Magnetic moments of Sr2FeNiO5 (Fmm2)

The starting structure is that of Sr2Fe2O5 (C2/m), with the Fe on one of its sites replaced by Ni.

Method
VASP relaxed the atoms and the lattice in PBE+U, with PBE PAW potentials (O, Fe_pv, Ni_pv, Sr_sv), a 520 eV cutoff, Gaussian smearing of 0.05 eV, U = 5.3 eV on Fe d, U = 6.2 eV on Ni d and 6×6×6 k-points along the computed cell's own vectors. r2SCAN was run once at that geometry, with no U, from the same starting spins. The spins are collinear and spin–orbit coupling is left out, so no moment has an orbital part. An atom's moment is the part within a sphere round it, so the atoms' moments needn't add up to the cell's. In a test, such moments on V to Ni lay typically 0.2 to 0.4 μB from measured ordered moments. In a test, a search of spin orders like the one below ended with antiparallel spins for three in four known antiferromagnets, and with parallel ones for seven in eight ferromagnets.

Computing times, on virtual CPUs of a shared server
Method | k-points | Work | Runs | Total CPU time
PBE+U (VASP) | 6×6×6 | 1 cell of 18 atoms, relaxed | 28 | 33 h
r2SCAN (VASP) | 6×6×6 | 1 cell of 18 atoms, fixed geometry | 1 | 2.9 h
A total includes any relaxation, mostly from another method's geometry, and further runs for band edges, spin states, other properties or references, whose cells and meshes can differ.

The PBE+U formation energy is against the pure elements, each relaxed by the same method but with no U on Fe or Ni. It includes the fitted corrections of Wang et al. (2021) that the Materials Project uses: −0.687 eV for each O, −2.256 eV for each Fe and −2.541 eV for each Ni. In a test on known compounds, such values lay typically 0.05 eV per atom from measured enthalpies, and over 0.18 in one case of ten. It doesn't show whether the crystal is stable against other compounds.

Structure
The crystal is orthorhombic (Fmm2). Its 18-atom cell in fractional coordinates:
a, b, c = 8.823, 8.823, 5.648 Å; α, β, γ = 108.14°, 108.14°, 126.98°
O 0.2509 0.7491 0
O 0.7584 0.2416 0.5
O 0.2424 0.7576 0.5
O 0.7509 0.2491 0
O 0.617 0.8376 0.5
O 0.3835 0.18 0.5
O 0.1624 0.383 0.5
O 0.82 0.6165 0.5
O 0.1605 0.1617 0.8222
O 0.8383 0.8395 0.1778
Fe 0.5077 0.9908 0.5
Fe 0.0092 0.4923 0.5
Ni 0.1774 0.1788 0.5
Ni 0.8212 0.8226 0.5
Sr 0.5947 0.8763 0.971
Sr 0.408 0.1263 0.0343
Sr 0.1237 0.4053 0.029
Sr 0.8737 0.592 0.9657

Spin moments in μB, in the same order of atoms:
PBE+U: 0.00 0.00 0.00 0.00 −0.08 0.28 0.08 −0.28 0.00 0.00 4.18 −4.18 2.00 −2.00 0.00 0.00 0.00 0.00
r2SCAN: 0.00 0.00 0.00 0.00 −0.08 0.32 0.08 −0.33 0.00 0.00 3.93 −3.93 1.82 −1.82 0.00 0.00 0.00 0.00

Results
Net spin moment of the 18-atom cell: PBE+U gives 0.00 μB, r2SCAN gives 0.00 μB
Formation energy: PBE+U gives −2.156 eV/atom
Volume: PBE+U gives 13.98 Å³ per atom

In PBE+U the state given has antiparallel spins that cancel, and a gap at the computed k-points. Its spins started with sizes of 5 μB on Fe and 1 μB on Ni. The crystal was first relaxed from a start with parallel spins, and two other patterns of signs were then tried at that geometry. The lower lay 129 meV per atom of Fe or Ni below the first state, so it was relaxed in its turn and is the one given. The first had parallel spins, with a net moment of 15.96 μB for this cell. An order that wasn't tried may lie lower. The relaxation kept the symmetry of the atoms and their starting spins. Any distortions of under 0.02 Å were then averaged out. The crystal started in the space group C2/m and ended in Fmm2. That change may belong to this one state at 0 K, and need not be seen in a sample.